Relaxed structures: TiWO5

In TiWO5, every Ti atom was replaced by V, Nb, Sn or Hf. Each began in the structure of TiWO5, and the atoms and the lattice relaxed within its symmetry.

TiWO5 (I4mm), unstable to distortion according to a learned potential, relaxed in r2SCAN (our DFT code):
{"group": "I4mm", "cell": {"a": 5.127, "c": 9.209}, "sites": [["O", "2a", 0, 0, 0.0025], ["O", "8c", 0.2473, 0.2473, 0.2501], ["Ti", "2a", 0, 0, 0.7993], ["W", "2a", 0, 0, 0.1979]]}

TiWO5 (I4mm), unstable to distortion according to a learned potential, relaxed in vdW-DF (SIESTA):
{"group": "I4mm", "cell": {"a": 5.226, "c": 9.221}, "sites": [["O", "2a", 0, 0, 0.002], ["O", "8c", 0.2475, 0.2475, 0.2502], ["Ti", "2a", 0, 0, 0.7972], ["W", "2a", 0, 0, 0.2]]}

VWO5 (I4mm), unstable to distortion according to a learned potential, relaxed in r2SCAN (our DFT code):
{"group": "I4mm", "cell": {"a": 5.079, "c": 8.917}, "sites": [["O", "2a", 0, 0, 0.9976], ["O", "8c", 0.2482, 0.2482, 0.7514], ["V", "2a", 0, 0, 0.7967], ["W", "2a", 0, 0, 0.2003]]}

VWO5 (I4mm), unstable to distortion according to a learned potential, relaxed in vdW-DF (SIESTA):
{"group": "I4mm", "cell": {"a": 5.18, "c": 8.94}, "sites": [["O", "2a", 0, 0, 0.9975], ["O", "8c", 0.2481, 0.2481, 0.7514], ["V", "2a", 0, 0, 0.7944], ["W", "2a", 0, 0, 0.2025]]}

NbWO5 (I4mm), unstable to distortion according to a learned potential, relaxed in vdW-DF (SIESTA):
{"group": "I4mm", "cell": {"a": 5.34, "c": 9.33}, "sites": [["Nb", "2a", 0, 0, 0.7969], ["O", "2a", 0, 0, 0.004], ["O", "8c", 0.2459, 0.2459, 0.2492], ["W", "2a", 0, 0, 0.2023]]}

SnWO5 (I4mm), unstable to distortion according to a learned potential, relaxed in r2SCAN (our DFT code):
{"group": "I4mm", "cell": {"a": 5.281, "c": 9.281}, "sites": [["O", "2a", 0, 0, 0.0086], ["O", "8c", 0.2408, 0.2408, 0.2493], ["Sn", "2a", 0, 0, 0.793], ["W", "2a", 0, 0, 0.2012]]}

SnWO5 (I4mm), unstable to distortion according to a learned potential, relaxed in vdW-DF (SIESTA):
{"group": "I4mm", "cell": {"a": 5.42, "c": 9.384}, "sites": [["O", "2a", 0, 0, 0.0099], ["O", "8c", 0.2391, 0.2391, 0.2492], ["Sn", "2a", 0, 0, 0.7902], ["W", "2a", 0, 0, 0.203]]}

HfWO5 (I4mm), unstable to distortion according to a learned potential, relaxed in vdW-DF (SIESTA):
{"group": "I4mm", "cell": {"a": 5.377, "c": 9.632}, "sites": [["Hf", "2a", 0, 0, 0.8004], ["O", "2a", 0, 0, 0.0086], ["O", "8c", 0.2402, 0.2402, 0.2479], ["W", "2a", 0, 0, 0.1992]]}

NbWO5 (I4mm), held on the lattice of TiWO5, relaxed in r2SCAN (our DFT code):
{"group": "I4mm", "cell": {"a": 5.127, "c": 9.209}, "sites": [["Nb", "2a", 0, 0, 0.8005], ["O", "2a", 0, 0, 0.0037], ["O", "8c", 0.2464, 0.2464, 0.2492], ["W", "2a", 0, 0, 0.199]]}

NbWO5 (I4mm), held on the lattice of TiWO5, relaxed in PBEsol (our DFT code):
{"group": "I4mm", "cell": {"a": 5.121, "c": 9.226}, "sites": [["Nb", "2a", 0, 0, 0.801], ["O", "2a", 0, 0, 0.0034], ["O", "8c", 0.2466, 0.2466, 0.2492], ["W", "2a", 0, 0, 0.1986]]}

NbWO5 (I4mm), held on the lattice of TiWO5, relaxed in vdW-DF (SIESTA):
{"group": "I4mm", "cell": {"a": 5.226, "c": 9.221}, "sites": [["Nb", "2a", 0, 0, 0.7979], ["O", "2a", 0, 0, 0.0034], ["O", "8c", 0.2465, 0.2465, 0.2493], ["W", "2a", 0, 0, 0.2014]]}
